Relaxed structures: Ir7In

One point defect at a time was put into Ir7In: In vacancy; Ir-on-In antisite. The perfect cell has 32 atoms. Its lattice was held, and the atoms relaxed.

Ir7In (Fm-3m), relaxed in LDA (VASP):
{"group": "Fm-3m", "cell": {"a": 7.734}, "sites": [["In", "4b", 0, 0, 0.5], ["Ir", "4a", 0, 0, 0], ["Ir", "24d", 0, 0.25, 0.25]]}

A neutral In vacancy in Ir7In (Fm-3m), 32-atom cell, relaxed in r2SCAN (our DFT code):
{"group": "Pm-3m", "cell": {"a": 7.784}, "sites": [["In", "3d", 0, 0, 0.5], ["Ir", "1a", 0, 0, 0], ["Ir", "3c", 0, 0.5, 0.5], ["Ir", "12i", 0, 0.2499, 0.2499], ["Ir", "12j", 0.258, 0.258, 0.5]]}

A neutral In vacancy in Ir7In (Fm-3m), 32-atom cell, relaxed in PBEsol (our DFT code):
{"group": "Pm-3m", "cell": {"a": 7.754}, "sites": [["In", "3d", 0, 0, 0.5], ["Ir", "1a", 0, 0, 0], ["Ir", "3c", 0, 0.5, 0.5], ["Ir", "12i", 0, 0.25, 0.25], ["Ir", "12j", 0.2582, 0.2582, 0.5]]}

A neutral In vacancy in Ir7In (Fm-3m), 32-atom cell, relaxed in LDA (VASP):
{"group": "Pm-3m", "cell": {"a": 7.734}, "sites": [["In", "3d", 0, 0, 0.5], ["Ir", "1a", 0, 0, 0], ["Ir", "3c", 0, 0.5, 0.5], ["Ir", "12i", 0, 0.25, 0.25], ["Ir", "12j", 0.2581, 0.2581, 0.5]]}

A neutral In vacancy in Ir7In (Fm-3m), 32-atom cell, relaxed in SG4 (VASP):
{"group": "Pm-3m", "cell": {"a": 7.753}, "sites": [["In", "3d", 0, 0, 0.5], ["Ir", "1a", 0, 0, 0], ["Ir", "3c", 0, 0.5, 0.5], ["Ir", "12i", 0, 0.25, 0.25], ["Ir", "12j", 0.2582, 0.2582, 0.5]]}

A neutral Ir-on-In antisite in Ir7In (Fm-3m), 32-atom cell, relaxed in r2SCAN (our DFT code):
{"group": "Pm-3m", "cell": {"a": 7.784}, "sites": [["In", "3d", 0, 0, 0.5], ["Ir", "1a", 0, 0, 0], ["Ir", "1b", 0.5, 0.5, 0.5], ["Ir", "3c", 0, 0.5, 0.5], ["Ir", "12i", 0, 0.2507, 0.2507], ["Ir", "12j", 0.2547, 0.2547, 0.5]]}

A neutral Ir-on-In antisite in Ir7In (Fm-3m), 32-atom cell, relaxed in PBEsol (our DFT code):
{"group": "Pm-3m", "cell": {"a": 7.754}, "sites": [["In", "3d", 0, 0, 0.5], ["Ir", "1a", 0, 0, 0], ["Ir", "1b", 0.5, 0.5, 0.5], ["Ir", "3c", 0, 0.5, 0.5], ["Ir", "12i", 0, 0.2507, 0.2507], ["Ir", "12j", 0.2548, 0.2548, 0.5]]}

A neutral Ir-on-In antisite in Ir7In (Fm-3m), 32-atom cell, relaxed in LDA (VASP):
{"group": "Pm-3m", "cell": {"a": 7.734}, "sites": [["In", "3d", 0, 0, 0.5], ["Ir", "1a", 0, 0, 0], ["Ir", "1b", 0.5, 0.5, 0.5], ["Ir", "3c", 0, 0.5, 0.5], ["Ir", "12i", 0, 0.2507, 0.2507], ["Ir", "12j", 0.2546, 0.2546, 0.5]]}

A neutral Ir-on-In antisite in Ir7In (Fm-3m), 32-atom cell, relaxed in SG4 (VASP):
{"group": "Pm-3m", "cell": {"a": 7.753}, "sites": [["In", "3d", 0, 0, 0.5], ["Ir", "1a", 0, 0, 0], ["Ir", "1b", 0.5, 0.5, 0.5], ["Ir", "3c", 0, 0.5, 0.5], ["Ir", "12i", 0, 0.2507, 0.2507], ["Ir", "12j", 0.2548, 0.2548, 0.5]]}
